Crystal record: AgAl3In2Se8 (P-4)

This crystal was derived from AgIn5Se8 (P-42m) by replacing 60% of the In by Al in an ordered pattern.

Method
Structure relaxed by r2SCAN in the program VASP. Also run on that structure: G0W0@PBEsol (VASP). Relaxed separately: PBEsol (GPAW).

Computing times, on virtual CPUs of a shared AMD EPYC server
Method | k-points | One run
r2SCAN (VASP) | 4×4×2 | not given
r2SCAN (GPAW) | 4×4×2 | 4.4 min on 8 CPUs
PBEsol (GPAW) | 4×4×2 | 84 s on 2 CPUs
SCAN (GPAW) | 4×4×2 | 2.3 min on 4 CPUs
PBE0 (PySCF) | 2×2×1 | not given
HSE06 (PySCF) | 2×2×1 | not given
G0W0@PBEsol (VASP) | 2×2×1 | not given
evGW0@r2SCAN (VASP) | 2×2×1 | not given
One run is the wall time to compute the 14-atom cell from scratch, at fixed geometry with those k-points, plus any analysis of its bands, orbitals and charges, which differs between methods.

The G0W0@PBEsol gap is rough, as its basis and k-mesh aren't fully converged.

Structure
The crystal is tetragonal, P-4 (No. 81), with a = 5.655 Å, c = 11.666 Å. Its sites are Se 4h (0.228, 0.255, 0.3936), 4h (0.247, 0.714, 0.1340); Ag 1a (0, 0, 0); Al 1d (1/2, 1/2, 1/2), 2g (0, 1/2, 0.2601); In 2g (1/2, 0, 0.2522).

Properties
Property | r2SCAN | G0W0@PBEsol | PBEsol
Band gap (eV) | 1.08 | 1.53 | 0.62
Formation energy (eV/atom) | −0.814 | n/a | −0.624
Volume per atom (Å³) | 26.64 | n/a | 25.64
Bulk modulus (GPa) | 34 | n/a | 33

In r2SCAN the gap is indirect; the valence edge is mainly Se p and Ag d; the conduction edge is mainly In s, Se p and Se s. The self-consistent evGW0@r2SCAN in the program VASP gives a band gap of 1.89 eV. PBE0 typically makes a semiconductor's gap 0.5 eV too wide. The hybrid PBE0 in the program PySCF disagrees on the band gap, giving 2.21 eV.

Stability
At 0 K, PBEsol finds no imaginary vibration at the zone centre. Its r2SCAN energy of mixing from AgIn5Se8 and AgAl5Se8 in the P-42m structure is −3 meV/atom.